Sc2MnTiO6 (R3)

The starting structure is a calculated one from the Alexandria database (agm004947518).

r2SCAN: meta-GGA DFT (VASP), gave the structure
HSE06: hybrid DFT (VASP), at the r2SCAN geometry
PBEsol: plane-wave DFT (GPAW), relaxed for itself
PET-OMat-S: machine-learned potential, relaxed for itself

Computing times, on virtual CPUs of a shared AMD EPYC server
Method | k-points | One run
r2SCAN (VASP) | 7×7×7 | not given
r2SCAN (GPAW) | 7×7×7 | 16 min on 8 CPUs
PBEsol (GPAW) | 7×7×7 | 4 min on 8 CPUs
r2SCAN+rVV10 (VASP) | 7×7×7 | not given
r2SCANh (VASP) | 3×3×3 | not given
HSE06 (VASP) | 4×4×4 | not given
PET-OMat-S | n/a | under 1 s on 1 CPU
PBEsol+DMFT (w2dynamics) | 8×8×8 | not given
One run is the wall time to compute the 10-atom cell from scratch, at fixed geometry with those k-points, plus any analysis of its bands, orbitals and charges, which differs between methods. Semilocal runs correct the energies, forces and stresses of r2SCANh (VASP) for a coarse k-mesh, and a single run's time leaves them out. DMFT's k-points and times are for primitive cells, which can have fewer atoms, and one run covers its bands and all the iterations of its loop.

The formation energy's elemental references include antiferromagnetic fcc Mn. The spins were started parallel, and another order may lie lower.

The crystal is trigonal (R3). Its primitive cell in extended XYZ format, in Å:
10
Lattice="2.6307 1.5188 4.7138 -2.6307 1.5188 4.7138 0 -3.0377 4.7138" pbc="T T T"
O -0.732 1.539 7.79
O 1.699 -0.136 7.79
O -0.967 -1.404 7.79
O 0.777 -1.306 5.518
O -1.52 -0.019 5.518
O 0.743 1.326 5.518
Sc 0 0 11.073
Sc 0 0 4
Ti 0 0 6.935
Mn 0 0 14.133

Sc has 6 O at 2.05 to 2.20 Å; Ti has 6 O at 1.91 to 2.08 Å; Mn has 6 O at 2.06 to 2.33 Å.

Property | Method and value
Band gap (eV) | r2SCAN gives 1.87, HSE06 gives 3.38, PBEsol gives 1.06
Formation energy (eV/atom) | r2SCAN gives −3.354, PBEsol gives −2.995
Spin moment per atom (μB) | r2SCAN gives 0.50, HSE06 gives 0.50, PBEsol gives 0.50
Volume per atom (Å³) | r2SCAN gives 11.30, PBEsol gives 11.08, PET-OMat-S gives 11.61
Bulk modulus (GPa) | PET-OMat-S gives 157

In r2SCAN the valence edge is mainly Mn d and O p; the conduction edge is mainly Ti d. Dynamical mean-field theory (PBEsol+DMFT in w2dynamics; U = 6.8 eV and J = 0.76 eV on Mn d; a static U of 8 eV on O p) describes the paramagnet at 600 K. Such results depend on U and J, and a gap is typically 0.6 eV off. The paramagnet is an insulator, whose states are 53% Mn d just below the gap and 1% just above. It has a gap of about 2.8 eV and unscreened d moments of up to 4.8 μB.

At 0 K, PET-OMat-S finds no imaginary vibration in a supercell of 80 atoms.